Relaxed structures: Ca5Cu2Cd

In Ca5Cu2Cd, one Cd atom in 4 was replaced by Li or Al. All runs used one cell of 32 atoms, in which the atoms and the lattice relaxed.

Ca5Cu2Cd (Fmmm), relaxed in PBEsol:
{"group": "Fmmm", "cell": {"a": 11.016, "b": 11.036, "c": 14.497}, "sites": [["Ca", "8e", 0.25, 0.25, 0], ["Ca", "16m", 0, 0.1692, 0.1392], ["Ca", "16n", 0.1692, 0, 0.3608], ["Cd", "8f", 0.25, 0.25, 0.25], ["Cu", "8g", 0.1123, 0, 0], ["Cu", "8h", 0, 0.1123, 0.5]]}

Ca5Cu2Cd (Fmmm), relaxed in HSE06:
{"group": "Fmmm", "cell": {"a": 11.327, "b": 11.353, "c": 14.846}, "sites": [["Ca", "8e", 0.25, 0.25, 0], ["Ca", "16m", 0, 0.169, 0.1403], ["Ca", "16n", 0.169, 0, 0.3599], ["Cd", "8f", 0.25, 0.25, 0.25], ["Cu", "8g", 0.1123, 0, 0], ["Cu", "8h", 0, 0.1124, 0.5]]}

Ca5Cu2Cd (Fmmm), relaxed in HSE03:
{"group": "Fmmm", "cell": {"a": 11.325, "b": 11.351, "c": 14.846}, "sites": [["Ca", "8e", 0.25, 0.25, 0], ["Ca", "16m", 0, 0.1688, 0.1402], ["Ca", "16n", 0.1688, 0, 0.36], ["Cd", "8f", 0.25, 0.25, 0.25], ["Cu", "8g", 0.1125, 0, 0], ["Cu", "8h", 0, 0.1126, 0.5]]}

Li substituting for Cd in Ca5Cu2Cd (Fmmm), 1 in 4, relaxed in PBEsol:
{"group": "C222", "cell": {"a": 11.03, "b": 14.566, "c": 11.054}, "sites": [["Ca", "4g", 0, 0.248, 0], ["Ca", "4h", 0, 0.2477, 0.5], ["Ca", "8l", 0.0807, 0.3872, 0.2469], ["Ca", "8l", 0.0818, 0.1103, 0.2501], ["Ca", "8l", 0.2479, 0.1124, 0.5819], ["Ca", "8l", 0.249, 0.3893, 0.9188], ["Cd", "2a", 0, 0, 0], ["Cd", "2b", 0, 0.5, 0], ["Cd", "2d", 0, 0, 0.5], ["Cu", "4k", 0.25, 0.25, 0.1373], ["Cu", "4k", 0.25, 0.25, 0.3627], ["Cu", "8l", 0.1372, 0.2499, 0.75], ["Li", "2c", 0, 0.5, 0.5]]}

Li substituting for Cd in Ca5Cu2Cd (Fmmm), 1 in 4, relaxed in r2SCAN:
{"group": "C222", "cell": {"a": 11.168, "b": 14.797, "c": 11.2}, "sites": [["Ca", "4g", 0, 0.2476, 0], ["Ca", "4h", 0, 0.2477, 0.5], ["Ca", "8l", 0.0804, 0.3872, 0.2466], ["Ca", "8l", 0.0816, 0.1102, 0.2501], ["Ca", "8l", 0.2476, 0.1122, 0.5816], ["Ca", "8l", 0.249, 0.3894, 0.9191], ["Cd", "2a", 0, 0, 0], ["Cd", "2b", 0, 0.5, 0], ["Cd", "2d", 0, 0, 0.5], ["Cu", "4k", 0.25, 0.25, 0.1394], ["Cu", "4k", 0.25, 0.25, 0.3606], ["Cu", "8l", 0.1392, 0.2499, 0.75], ["Li", "2c", 0, 0.5, 0.5]]}

Li substituting for Cd in Ca5Cu2Cd (Fmmm), 1 in 4, relaxed in HSE06:
{"group": "C222", "cell": {"a": 11.349, "b": 14.885, "c": 11.381}, "sites": [["Ca", "4g", 0, 0.2479, 0], ["Ca", "4h", 0, 0.2478, 0.5], ["Ca", "8l", 0.0813, 0.3885, 0.247], ["Ca", "8l", 0.0823, 0.1093, 0.2501], ["Ca", "8l", 0.248, 0.111, 0.5822], ["Ca", "8l", 0.2491, 0.3905, 0.9182], ["Cd", "2a", 0, 0, 0], ["Cd", "2b", 0, 0.5, 0], ["Cd", "2d", 0, 0, 0.5], ["Cu", "4k", 0.25, 0.25, 0.1367], ["Cu", "4k", 0.25, 0.25, 0.3631], ["Cu", "8l", 0.1369, 0.2499, 0.7499], ["Li", "2c", 0, 0.5, 0.5]]}

Li substituting for Cd in Ca5Cu2Cd (Fmmm), 1 in 4, relaxed in HSE03:
{"group": "C222", "cell": {"a": 11.345, "b": 14.886, "c": 11.376}, "sites": [["Ca", "4g", 0, 0.248, 0], ["Ca", "4h", 0, 0.2479, 0.5], ["Ca", "8l", 0.0814, 0.3884, 0.2472], ["Ca", "8l", 0.0824, 0.1094, 0.2501], ["Ca", "8l", 0.2481, 0.1111, 0.5823], ["Ca", "8l", 0.2491, 0.3903, 0.9181], ["Cd", "2a", 0, 0, 0], ["Cd", "2b", 0, 0.5, 0], ["Cd", "2d", 0, 0, 0.5], ["Cu", "4k", 0.25, 0.25, 0.1365], ["Cu", "4k", 0.25, 0.25, 0.3633], ["Cu", "8l", 0.1366, 0.2499, 0.7499], ["Li", "2c", 0, 0.5, 0.5]]}

Al substituting for Cd in Ca5Cu2Cd (Fmmm), 1 in 4, relaxed in PBEsol:
{"group": "C222", "cell": {"a": 11.005, "b": 14.466, "c": 11.024}, "sites": [["Al", "2c", 0, 0.5, 0.5], ["Ca", "4g", 0, 0.2516, 0], ["Ca", "4h", 0, 0.2518, 0.5], ["Ca", "8l", 0.0798, 0.1112, 0.2501], ["Ca", "8l", 0.0805, 0.3907, 0.252], ["Ca", "8l", 0.2485, 0.3904, 0.5801], ["Ca", "8l", 0.2496, 0.1107, 0.9197], ["Cd", "2a", 0, 0, 0], ["Cd", "2b", 0, 0.5, 0], ["Cd", "2d", 0, 0, 0.5], ["Cu", "4k", 0.25, 0.25, 0.1381], ["Cu", "4k", 0.25, 0.25, 0.3622], ["Cu", "8l", 0.1378, 0.2498, 0.75]]}

Al substituting for Cd in Ca5Cu2Cd (Fmmm), 1 in 4, relaxed in r2SCAN:
{"group": "C222", "cell": {"a": 11.138, "b": 14.701, "c": 11.156}, "sites": [["Al", "2c", 0, 0.5, 0.5], ["Ca", "4g", 0, 0.2521, 0], ["Ca", "4h", 0, 0.2521, 0.5], ["Ca", "8l", 0.0789, 0.1114, 0.2501], ["Ca", "8l", 0.0799, 0.3911, 0.2522], ["Ca", "8l", 0.2484, 0.3906, 0.5796], ["Ca", "8l", 0.2494, 0.1107, 0.9206], ["Cd", "2a", 0, 0, 0], ["Cd", "2b", 0, 0.5, 0], ["Cd", "2d", 0, 0, 0.5], ["Cu", "4k", 0.25, 0.25, 0.1404], ["Cu", "4k", 0.25, 0.25, 0.3602], ["Cu", "8l", 0.1401, 0.2498, 0.75]]}

Al substituting for Cd in Ca5Cu2Cd (Fmmm), 1 in 4, relaxed in HSE06:
{"group": "C222", "cell": {"a": 11.295, "b": 14.833, "c": 11.315}, "sites": [["Al", "2c", 0, 0.5, 0.5], ["Ca", "4g", 0, 0.2524, 0], ["Ca", "4h", 0, 0.2511, 0.5], ["Ca", "8l", 0.0799, 0.1103, 0.2499], ["Ca", "8l", 0.0802, 0.392, 0.2532], ["Ca", "8l", 0.2473, 0.3918, 0.58], ["Ca", "8l", 0.2493, 0.1097, 0.9197], ["Cd", "2a", 0, 0, 0], ["Cd", "2b", 0, 0.5, 0], ["Cd", "2d", 0, 0, 0.5], ["Cu", "4k", 0.25, 0.25, 0.1381], ["Cu", "4k", 0.25, 0.25, 0.3626], ["Cu", "8l", 0.1378, 0.2497, 0.7496]]}

Al substituting for Cd in Ca5Cu2Cd (Fmmm), 1 in 4, relaxed in HSE03:
{"group": "C222", "cell": {"a": 11.294, "b": 14.829, "c": 11.315}, "sites": [["Al", "2c", 0, 0.5, 0.5], ["Ca", "4g", 0, 0.2523, 0], ["Ca", "4h", 0, 0.2511, 0.5], ["Ca", "8l", 0.0801, 0.1104, 0.2499], ["Ca", "8l", 0.0804, 0.3919, 0.2532], ["Ca", "8l", 0.2474, 0.3917, 0.5801], ["Ca", "8l", 0.2493, 0.1098, 0.9195], ["Cd", "2a", 0, 0, 0], ["Cd", "2b", 0, 0.5, 0], ["Cd", "2d", 0, 0, 0.5], ["Cu", "4k", 0.25, 0.25, 0.1378], ["Cu", "4k", 0.25, 0.25, 0.3628], ["Cu", "8l", 0.1375, 0.2497, 0.7497]]}
